Crystal record: Mg3La4Ag (P4/mmm)

The starting structure is a calculated one from the Alexandria database (agm005988823).

Method
r2SCAN: meta-GGA DFT (VASP), gave the structure
HSE06: hybrid DFT (VASP), at the r2SCAN geometry
PBEsol: plane-wave DFT (VASP), relaxed for itself
PET-MAD-S 1.6: machine-learned potential, relaxed for itself

Computing times, on virtual CPUs of a shared Intel Xeon server
Method | k-points | One run
r2SCAN (VASP) | 9×9×3 | 4.8 min on 2 CPUs
PBEsol (VASP) | 9×9×3 | 2.4 min on 4 CPUs
v2-sregTM (VASP) | 9×9×3 | 4.3 min on 1 CPU
SCAN (VASP) | 9×9×3 | 56 min on 1 CPU
HSE06 (VASP) | 8×8×2 | 13 min on 16 CPUs
HSEsol (VASP) | 8×8×2 | 19 min on 16 CPUs
PET-MAD-S 1.6 | n/a | under 1 s on 1 CPU
One run is the wall time to compute the 8-atom cell from scratch, at fixed geometry with those k-points, plus any analysis of its bands, orbitals and charges, which differs between methods. HSE06 (VASP) takes its exact exchange from every second k-point along each axis. HSEsol (VASP) takes its exact exchange from every second k-point along each axis.

HSE06 tends to make a metal's bands too wide and its moments too large, so a GGA is often nearer to measurement. The density of states is a broadened average over interpolated bands, and can be 20% or more from the value at the Fermi level itself. The k-mesh alone can make changes of about 3% in the density of states, so its trend here is hardly resolved.

Structure
The crystal is tetragonal (P4/mmm). Its primitive cell in POSCAR format:
Mg3La4Ag
1.0
3.9486 0 0
0 3.9486 0
0 0 15.5777
Mg Ag La
3 1 4
Direct
0.5 0.5 0
0.5 0.5 0.2533
0.5 0.5 0.7467
0.5 0.5 0.5
0 0 0.1285
0 0 0.8715
0 0 0.3836
0 0 0.6164

Stability
At 0 K, PET-MAD-S 1.6 finds a vibration that is very soft or unstable.

Properties
Formation energy (eV/atom): r2SCAN gives −0.166, PBEsol gives −0.126, PET-MAD-S 1.6 gives −0.161
Volume per atom (Å³): r2SCAN gives 30.36, PBEsol gives 28.88, PET-MAD-S 1.6 gives 30.41
Bulk modulus (GPa): PET-MAD-S 1.6 gives 35
Density of states at E_F (states/eV per atom): r2SCAN gives 0.94, HSE06 gives 0.71, PBEsol gives 1.00

It has no band gap in r2SCAN, and the states at the Fermi level are mainly La d. It has none in HSE06 or HSEsol either. r2SCAN in the program GPAW has no result, as it didn't converge within the allowed steps.